Relaxed structures: NbTi5Si6

In NbTi5Si6, one Si atom in 12 (site 1 of 3) was replaced by Al, Ge or As. All runs used one cell of 24 atoms, in which the atoms and the lattice relaxed.

NbTi5Si6 (Immm), relaxed in HSE06:
{"group": "Immm", "cell": {"a": 3.566, "b": 4.361, "c": 22.614}, "sites": [["Nb", "2a", 0, 0, 0], ["Si", "4j", 0, 0.5, 0.0839], ["Si", "4j", 0, 0.5, 0.2499], ["Si", "4j", 0, 0.5, 0.4148], ["Ti", "2c", 0, 0, 0.5], ["Ti", "4i", 0, 0, 0.1671], ["Ti", "4i", 0, 0, 0.3328]]}

NbTi5Si6 (Immm), relaxed in HSE12:
{"group": "Immm", "cell": {"a": 3.561, "b": 4.353, "c": 22.582}, "sites": [["Nb", "2a", 0, 0, 0], ["Si", "4j", 0, 0.5, 0.0839], ["Si", "4j", 0, 0.5, 0.2499], ["Si", "4j", 0, 0.5, 0.4148], ["Ti", "2c", 0, 0, 0.5], ["Ti", "4i", 0, 0, 0.1671], ["Ti", "4i", 0, 0, 0.3328]]}

Al substituting for Si (site 1 of 3) in NbTi5Si6 (Immm), 1 in 12, relaxed in r2SCAN:
24
Lattice="3.6457 0 -4.1898 3.645 0 4.1892 -1.8229 -11.5287 2.0949" pbc="T T T"
Si 3.646 -1.975 -2.308
Si 1.823 -9.576 -0.213
Ti 3.57 -7.629 -0.206
Si 1.823 -5.743 -0.213
Ti 3.63 -3.862 -0.189
Si 1.823 -1.981 -0.213
Si 5.468 -1.981 -0.213
Nb 3.638 -0.028 -0.139
Ti 5.478 -7.64 1.839
Si 0 -9.566 1.882
Si 3.645 -9.566 1.882
Ti 1.813 -7.64 1.925
Si 0 -5.753 1.882
Si 3.645 -5.749 1.882
Ti 1.792 -3.859 1.895
Ti 5.498 -3.859 1.869
Si 3.645 -1.951 1.882
Ti 1.702 -0.035 1.887
Ti 5.588 -0.035 1.877
Nb 3.652 -0.028 3.903
Al 1.822 -9.58 3.977
Ti 3.72 -7.629 3.969
Si 1.822 -5.762 3.977
Ti 3.66 -3.862 3.953

Al substituting for Si (site 1 of 3) in NbTi5Si6 (Immm), 1 in 12, relaxed in PBEsol:
24
Lattice="3.6133 0 -4.1777 3.6131 0 4.1775 -1.8066 -11.4671 2.0889" pbc="T T T"
Si 3.613 -1.966 -2.301
Si 1.807 -9.526 -0.212
Ti 3.543 -7.585 -0.207
Si 1.807 -5.71 -0.212
Ti 3.602 -3.844 -0.193
Si 1.807 -1.972 -0.212
Si 5.42 -1.972 -0.212
Nb 3.607 -0.026 -0.148
Ti 5.427 -7.598 1.839
Si 0 -9.513 1.877
Si 3.613 -9.514 1.877
Ti 1.799 -7.598 1.915
Si 0 -5.722 1.877
Si 3.613 -5.719 1.877
Ti 1.784 -3.839 1.888
Ti 5.443 -3.839 1.866
Si 3.613 -1.937 1.877
Ti 1.7 -0.036 1.88
Ti 5.526 -0.036 1.873
Ti 3.624 -3.844 3.946
Nb 3.619 -0.026 3.902
Al 1.806 -9.53 3.966
Ti 3.683 -7.585 3.96
Si 1.806 -5.733 3.966

Al substituting for Si (site 1 of 3) in NbTi5Si6 (Immm), 1 in 12, relaxed in HSE06:
24
Lattice="3.6154 0 -4.2348 3.6152 0 4.2347 -1.8077 -11.4781 2.1174" pbc="T T T"
Si 3.615 -1.969 -2.332
Si 1.808 -9.534 -0.215
Ti 3.54 -7.593 -0.209
Si 1.808 -5.717 -0.215
Ti 3.6 -3.845 -0.196
Si 1.808 -1.974 -0.215
Si 5.423 -1.976 -0.215
Nb 3.609 -0.028 -0.137
Si 0 -9.523 1.902
Si 3.615 -9.523 1.902
Ti 1.799 -7.606 1.944
Ti 5.431 -7.606 1.86
Si 0 -5.725 1.902
Si 3.615 -5.722 1.902
Ti 1.783 -3.841 1.915
Ti 5.447 -3.841 1.89
Si 3.615 -1.942 1.902
Ti 1.684 -0.039 1.906
Ti 5.546 -0.039 1.898
Nb 3.621 -0.028 3.942
Al 1.808 -9.537 4.02
Ti 3.69 -7.593 4.014
Si 1.808 -5.735 4.02
Ti 3.631 -3.845 4.001

Al substituting for Si (site 1 of 3) in NbTi5Si6 (Immm), 1 in 12, relaxed in HSE12:
24
Lattice="3.6042 0 -4.239 3.6034 0 4.2382 -1.8021 -11.4625 2.1195" pbc="T T T"
Si 3.604 -1.967 -2.335
Si 1.802 -9.521 -0.215
Ti 3.532 -7.582 -0.21
Si 1.802 -5.71 -0.215
Ti 3.589 -3.839 -0.198
Si 1.802 -1.973 -0.215
Si 5.406 -1.973 -0.216
Nb 3.596 -0.028 -0.14
Si 0 -9.508 1.904
Si 3.604 -9.509 1.904
Ti 1.793 -7.596 1.943
Ti 5.414 -7.596 1.864
Si 0 -5.717 1.904
Si 3.604 -5.714 1.904
Ti 1.78 -3.834 1.916
Ti 5.428 -3.834 1.892
Si 3.604 -1.941 1.904
Ti 1.682 -0.041 1.908
Ti 5.525 -0.041 1.899
Nb 3.612 -0.028 3.947
Al 1.801 -9.522 4.023
Ti 3.675 -7.582 4.017
Si 1.801 -5.727 4.023
Ti 3.618 -3.839 4.005

Ge substituting for Si (site 1 of 3) in NbTi5Si6 (Immm), 1 in 12, relaxed in r2SCAN:
24
Lattice="3.5961 0 -4.3361 3.5959 0 4.3359 -1.798 -11.3796 2.168" pbc="T T T"
Si 3.596 -1.931 -2.388
Si 1.798 -9.463 -0.22
Ti 3.57 -7.546 -0.219
Si 1.798 -5.678 -0.22
Ti 3.593 -3.808 -0.215
Si 1.798 -1.943 -0.22
Si 5.394 -1.943 -0.22
Nb 3.595 -0.008 -0.218
Si 0 -9.442 1.948
Si 3.596 -9.442 1.948
Ti 1.796 -7.565 1.949
Ti 5.396 -7.565 1.947
Si 0 -5.685 1.948
Si 3.596 -5.685 1.948
Ti 5.397 -3.806 1.944
Si 3.596 -1.917 1.948
Ti 1.764 -0.025 1.948
Ti 5.428 -0.025 1.947
Ti 1.794 -3.806 1.952
Ge 1.798 -9.46 4.116
Ti 3.622 -7.546 4.115
Si 1.798 -5.689 4.116
Ti 3.599 -3.808 4.111
Nb 3.597 -0.008 4.114

Ge substituting for Si (site 1 of 3) in NbTi5Si6 (Immm), 1 in 12, relaxed in PBEsol:
24
Lattice="3.5728 0 -4.2803 3.5729 0 4.2804 -1.7864 -11.3625 2.1402" pbc="T T T"
Si 3.573 -1.93 -2.357
Si 1.786 -9.447 -0.217
Ti 3.548 -7.532 -0.216
Si 1.786 -5.668 -0.217
Ti 3.571 -3.808 -0.212
Si 1.786 -1.943 -0.217
Si 5.359 -1.943 -0.217
Nb 3.572 -0.008 -0.212
Si 0 -9.425 1.923
Si 3.573 -9.425 1.923
Ti 1.785 -7.55 1.923
Ti 5.361 -7.55 1.922
Si 0 -5.677 1.923
Si 3.573 -5.678 1.923
Ti 1.784 -3.802 1.927
Ti 5.362 -3.802 1.918
Si 3.573 -1.915 1.923
Ti 1.751 -0.025 1.923
Ti 5.394 -0.025 1.923
Ge 1.786 -9.444 4.063
Ti 3.598 -7.532 4.062
Si 1.786 -5.681 4.063
Ti 3.575 -3.808 4.058
Nb 3.574 -0.008 4.058

Ge substituting for Si (site 1 of 3) in NbTi5Si6 (Immm), 1 in 12, relaxed in HSE06:
24
Lattice="3.5729 0 -4.3866 3.5732 0 4.3868 -1.7865 -11.3043 2.1933" pbc="T T T"
Si 3.573 -1.911 -2.416
Si 1.787 -9.408 -0.223
Ti 3.551 -7.498 -0.222
Si 1.787 -5.643 -0.223
Ti 3.571 -3.783 -0.22
Si 1.787 -1.93 -0.223
Si 5.36 -1.93 -0.222
Nb 3.572 -0.005 -0.232
Si 0 -9.379 1.971
Si 3.573 -9.379 1.971
Ti 1.785 -7.519 1.969
Ti 5.361 -7.519 1.972
Si 0 -5.647 1.971
Si 3.573 -5.646 1.971
Ti 1.785 -3.775 1.974
Ti 5.361 -3.775 1.968
Si 3.573 -1.899 1.971
Ti 1.767 -0.027 1.972
Ti 5.379 -0.027 1.97
Ge 1.787 -9.405 4.164
Ti 3.595 -7.498 4.163
Si 1.787 -5.654 4.164
Ti 3.575 -3.783 4.162
Nb 3.574 -0.005 4.174

Ge substituting for Si (site 1 of 3) in NbTi5Si6 (Immm), 1 in 12, relaxed in HSE12:
24
Lattice="3.5655 0 -4.3809 3.5654 0 4.3808 -1.7828 -11.2932 2.1905" pbc="T T T"
Si 3.565 -1.907 -2.413
Si 1.783 -9.4 -0.222
Ti 3.546 -7.491 -0.221
Si 1.783 -5.638 -0.222
Ti 3.564 -3.779 -0.221
Si 1.783 -1.928 -0.222
Si 5.348 -1.928 -0.222
Nb 3.564 -0.004 -0.236
Si 0 -9.37 1.968
Si 3.565 -9.37 1.968
Ti 1.781 -7.512 1.965
Ti 5.349 -7.512 1.971
Si 0 -5.641 1.968
Si 3.565 -5.641 1.968
Ti 1.782 -3.769 1.971
Ti 5.349 -3.769 1.965
Si 3.565 -1.897 1.968
Ti 1.767 -0.027 1.969
Ti 5.364 -0.027 1.967
Ge 1.783 -9.397 4.158
Ti 3.585 -7.491 4.157
Si 1.783 -5.648 4.158
Ti 3.567 -3.779 4.157
Nb 3.567 -0.004 4.172

As substituting for Si (site 1 of 3) in NbTi5Si6 (Immm), 1 in 12, relaxed in r2SCAN:
24
Lattice="3.5905 0 -4.4415 3.5895 0 4.4407 -1.7953 -11.2275 2.2208" pbc="T T T"
Si 3.59 -1.891 -2.446
Nb 3.591 -0.004 -0.261
Si 1.795 -9.341 -0.226
Ti 3.6 -7.462 -0.226
Si 1.795 -5.609 -0.226
Ti 3.593 -3.75 -0.226
Si 1.795 -1.911 -0.226
Si 5.385 -1.911 -0.226
Si 0 -9.312 1.995
Si 3.59 -9.312 1.995
Ti 1.795 -7.473 1.96
Ti 5.385 -7.473 2.03
Si 0 -5.614 1.995
Si 3.59 -5.613 1.995
Ti 1.796 -3.753 1.993
Ti 5.383 -3.753 1.997
Si 3.59 -1.894 1.995
Ti 1.804 -0.015 1.994
Ti 5.375 -0.015 1.996
As 1.795 -9.341 4.216
Ti 3.58 -7.462 4.216
Si 1.795 -5.611 4.216
Ti 3.587 -3.75 4.215
Nb 3.589 -0.004 4.25

As substituting for Si (site 1 of 3) in NbTi5Si6 (Immm), 1 in 12, relaxed in PBEsol:
24
Lattice="3.5626 0 -4.3838 3.5621 0 4.3834 -1.7813 -11.2185 2.1919" pbc="T T T"
Si 3.562 -1.888 -2.414
Nb 3.563 -0.005 -0.261
Si 1.781 -9.333 -0.223
Ti 3.578 -7.457 -0.223
Si 1.781 -5.605 -0.223
Ti 3.567 -3.749 -0.224
Si 1.781 -1.912 -0.223
Si 5.344 -1.911 -0.223
Ti 1.782 -7.464 1.93
Si 0 -9.304 1.969
Si 3.562 -9.303 1.969
Ti 5.343 -7.464 2.009
Si 0 -5.61 1.969
Si 3.562 -5.61 1.969
Ti 1.784 -3.753 1.966
Ti 5.341 -3.753 1.972
Si 3.562 -1.894 1.969
Ti 1.801 -0.011 1.968
Ti 5.323 -0.011 1.97
As 1.781 -9.331 4.161
Ti 3.547 -7.457 4.162
Si 1.781 -5.606 4.161
Ti 3.558 -3.749 4.163
Nb 3.561 -0.005 4.2

As substituting for Si (site 1 of 3) in NbTi5Si6 (Immm), 1 in 12, relaxed in HSE06:
24
Lattice="3.5741 0 -4.4725 3.5735 0 4.472 -1.787 -11.1475 2.2362" pbc="T T T"
Si 3.574 -1.875 -2.463
Nb 3.574 0.001 -0.261
Si 1.787 -9.279 -0.227
Ti 3.582 -7.413 -0.227
Si 1.787 -5.571 -0.227
Ti 3.575 -3.725 -0.226
Si 1.787 -1.898 -0.227
Si 5.361 -1.898 -0.227
Si 0 -9.242 2.009
Si 3.574 -9.241 2.009
Ti 1.786 -7.421 1.979
Ti 5.361 -7.421 2.039
Si 0 -5.574 2.009
Si 3.574 -5.573 2.009
Ti 1.786 -3.722 2.007
Ti 5.361 -3.722 2.011
Si 3.574 -1.88 2.009
Ti 1.795 -0.015 2.008
Ti 5.352 -0.015 2.01
As 1.787 -9.281 4.245
Ti 3.565 -7.413 4.244
Si 1.787 -5.573 4.245
Ti 3.572 -3.725 4.244
Nb 3.574 0.001 4.279

As substituting for Si (site 1 of 3) in NbTi5Si6 (Immm), 1 in 12, relaxed in HSE12:
24
Lattice="3.5681 0 -4.4655 3.5677 0 4.4652 -1.7841 -11.1283 2.2327" pbc="T T T"
Si 3.568 -1.871 -2.459
Si 1.784 -9.264 -0.227
Ti 3.577 -7.401 -0.226
Si 1.784 -5.562 -0.227
Ti 3.569 -3.719 -0.225
Si 1.784 -1.895 -0.227
Si 5.352 -1.894 -0.227
Nb 1.784 -11.127 1.971
Si 0 -9.225 2.006
Si 3.568 -9.225 2.006
Ti 1.783 -7.408 1.977
Ti 5.352 -7.408 2.035
Si 0 -5.564 2.006
Si 3.568 -5.564 2.006
Ti 1.783 -3.715 2.004
Ti 5.352 -3.715 2.008
Si 3.568 -1.876 2.006
Ti 1.794 -0.015 2.004
Ti 5.342 -0.015 2.007
As 1.784 -9.265 4.239
Ti 3.559 -7.401 4.238
Si 1.784 -5.563 4.239
Ti 3.566 -3.719 4.237
Nb 1.784 -11.127 6.506
